Computed properties of TiMnPtAl (F-43m)

The starting structure is a calculated one from the Open Quantum Materials Database.

We optimised the atoms and lattice with plane-wave r2SCAN in VASP, keeping the symmetry. We then ran the hybrid HSE06 (VASP) and r2SCAN+SOC (VASP) on the result. For comparison we relaxed it with PBEsol (VASP).

Computing times, on virtual CPUs of a shared Intel Xeon server
Method | k-points | One run
r2SCAN (VASP) | 11×11×11 | not given
r2SCAN (GPAW) | 11×11×11 | 1.8 min on 2 CPUs
PBEsol (VASP) | 11×11×11 | not given
r2SCAN+SOC (VASP) | 11×11×11 | not given
rSCAN (GPAW) | 11×11×11 | 2.2 min on 2 CPUs
TASK (VASP) | 11×11×11 | not given
HSE06 (VASP) | 6×6×6 | not given
RPA@PBEsol (VASP) | n/a | not given
PBEsol+DMFT (w2dynamics) | 18×18×18 | not given
One run is the wall time to compute the 4-atom cell from scratch, at fixed geometry with those k-points, plus any analysis of its bands, orbitals and charges, which differs between methods. The RPA's time for a cell covers about twenty starts of its program, on the primitive cell and several k-meshes, which count as one run. DMFT's k-points and times are for primitive cells, which can have fewer atoms, and one run covers its bands and all the iterations of its loop.

The properties listed below are for a state with no moment on Mn. The formation energy's elemental references include antiferromagnetic fcc Mn.

data_TiMnPtAl
_symmetry_space_group_name_H-M 'F-43m'
_symmetry_Int_Tables_number 216
_cell_length_a 6.017
_cell_length_b 6.017
_cell_length_c 6.017
_cell_angle_alpha 90
_cell_angle_beta 90
_cell_angle_gamma 90
loop_
_atom_site_label
_atom_site_fract_x
_atom_site_fract_y
_atom_site_fract_z
Al1 0 0 0.5
Ti1 0 0 0
Mn1 0.25 0.25 0.25
Pt1 0.25 0.25 0.75

At 0 K, the machine-learned potential PET-OMat-S finds no imaginary vibration in a supercell of 32 atoms. The RPA's numerical error is about 5 meV per atom in a crystal with a clear gap and 15 in one without (40 in a magnetic metal), or at times three times that, so it doesn't resolve smaller differences. Its formation energies count from magnetic elements whose own energies can be 0.1 to 0.2 eV per atom off. In RPA@PBEsol (VASP), at the r2SCAN geometry and so with some strain energy, this crystal's formation energy from the elements is −0.749 eV/atom.

Property | r2SCAN | HSE06 | PBEsol | r2SCAN+SOC
Band gap (eV) | 0.47 | 1.11 | 0.23 | 0.49
Formation energy (eV/atom) | −0.723 | n/a | −0.732 | n/a
Volume per atom (Å³) | 13.61 | n/a | 13.37 | n/a
Harmonic-mean electron mass (m_e) | 0.937 | n/a | n/a | 1.040
Harmonic-mean hole mass (m_e) | 0.47 | n/a | n/a | 0.57

In r2SCAN the gap is indirect; the conduction edge is mainly Pt d and Ti d. Dynamical mean-field theory (PBEsol+DMFT in w2dynamics; U = 6 eV and J = 0.76 eV on Mn d; U = 3.7 eV and J = 0.57 eV on Ti d) describes the paramagnet at 600 K. Such results depend on U and J. The paramagnet is a semimetal, or has a gap too narrow to survive at this temperature. It has no large unscreened d moment.